Relaxed structures: Ta3V4Sn

One point defect at a time was put into Ta3V4Sn: Sn-on-V antisite; Sn vacancy. The perfect cell has 32 atoms. Its lattice was held, and the atoms relaxed.

Ta3V4Sn (P4/mmm), relaxed in r2SCAN:
{"group": "P4/mmm", "cell": {"a": 4.506, "c": 6.296}, "sites": [["Sn", "1d", 0.5, 0.5, 0.5], ["Ta", "1a", 0, 0, 0], ["Ta", "1b", 0, 0, 0.5], ["Ta", "1c", 0.5, 0.5, 0], ["V", "4i", 0, 0.5, 0.2366]]}

Ta3V4Sn (P4/mmm), relaxed in PBEsol:
{"group": "P4/mmm", "cell": {"a": 4.469, "c": 6.263}, "sites": [["Sn", "1d", 0.5, 0.5, 0.5], ["Ta", "1a", 0, 0, 0], ["Ta", "1b", 0, 0, 0.5], ["Ta", "1c", 0.5, 0.5, 0], ["V", "4i", 0, 0.5, 0.2356]]}

A neutral Sn-on-V antisite in Ta3V4Sn (P4/mmm), 32-atom cell, relaxed in r2SCAN:
32
Lattice="4.506 4.506 6.2965 -4.506 4.506 -6.2965 -4.506 -4.506 6.2965" pbc="T T T"
Ta -4.506 4.452 -3.119
V -4.506 2.253 -1.527
V -2.277 4.507 -1.505
Ta -6.696 2.253 -0.056
Ta -2.316 2.253 -0.056
V -4.506 2.253 1.444
V -6.74 0.014 1.495
V -2.272 0.014 1.495
Sn 0 2.253 1.524
V -2.272 4.492 1.495
V 0 6.759 1.512
Ta -4.506 -0.011 3.158
Sn -6.626 2.253 3.222
Sn -2.386 2.253 3.222
Ta 0 4.56 3.177
V -4.506 -2.253 4.775
V -2.229 0.001 4.791
V -4.506 2.253 4.848
V 0 2.253 4.768
V -2.229 4.505 4.791
V 2.229 4.505 4.791
Ta 0 0.01 6.297
Ta -4.506 0.062 6.27
Ta -2.252 2.253 6.313
Ta 2.252 2.253 6.313
Ta -4.506 4.444 6.27
Ta 0 4.495 6.297
V -2.234 -0.014 7.791
V 0 2.253 7.809
Sn -2.246 2.253 9.435
Sn 2.246 2.253 9.435
Ta 0 0.011 9.455

A neutral Sn-on-V antisite in Ta3V4Sn (P4/mmm), 32-atom cell, relaxed in PBEsol:
32
Lattice="4.4688 4.4688 6.2631 -4.4688 4.4688 -6.2631 -4.4688 -4.4688 6.2631" pbc="T T T"
Ta -4.469 4.41 -3.1
V -4.469 2.234 -1.522
V -2.263 4.468 -1.492
Ta -6.642 2.234 -0.053
Ta -2.295 2.234 -0.053
V -4.469 2.234 1.442
V -6.683 0.016 1.478
V -2.254 0.016 1.478
Sn 0 2.234 1.524
V -2.254 4.452 1.478
V 0 6.703 1.498
Ta -4.469 -0.012 3.143
Sn -6.573 2.234 3.206
Sn -2.365 2.234 3.206
Ta 0 4.528 3.163
V -4.469 -2.234 4.753
V -2.206 -0.001 4.771
V -4.469 2.234 4.82
V 0 2.234 4.754
V -2.206 4.47 4.771
V 2.206 4.47 4.771
Ta -4.469 0.059 6.235
Ta -4.469 4.41 6.235
Ta 0 0.006 6.263
Ta -2.233 2.234 6.28
Ta 2.233 2.234 6.28
Ta 0 4.463 6.263
V -2.214 -0.016 7.741
V 0 2.234 7.756
Ta 0 0.012 9.406
Sn -2.224 2.234 9.383
Sn 2.224 2.234 9.383

A neutral Sn vacancy in Ta3V4Sn (P4/mmm), 32-atom cell, relaxed in r2SCAN:
{"group": "I4/mmm", "cell": {"a": 9.012, "c": 12.593}, "sites": [["Sn", "2a", 0, 0, 0], ["Sn", "4c", 0, 0.5, 0], ["Ta", "4d", 0, 0.5, 0.25], ["Ta", "4e", 0, 0, 0.2489], ["Ta", "8f", 0.25, 0.25, 0.25], ["Ta", "8h", 0.2431, 0.2431, 0], ["V", "16n", 0, 0.2325, 0.378], ["V", "16n", 0, 0.2504, 0.1339]]}

A neutral Sn vacancy in Ta3V4Sn (P4/mmm), 32-atom cell, relaxed in PBEsol:
{"group": "I4/mmm", "cell": {"a": 8.938, "c": 12.526}, "sites": [["Sn", "2a", 0, 0, 0], ["Sn", "4c", 0, 0.5, 0], ["Ta", "4d", 0, 0.5, 0.25], ["Ta", "4e", 0, 0, 0.2498], ["Ta", "8f", 0.25, 0.25, 0.25], ["Ta", "8h", 0.2436, 0.2436, 0], ["V", "16n", 0, 0.2334, 0.3777], ["V", "16n", 0, 0.2503, 0.1345]]}
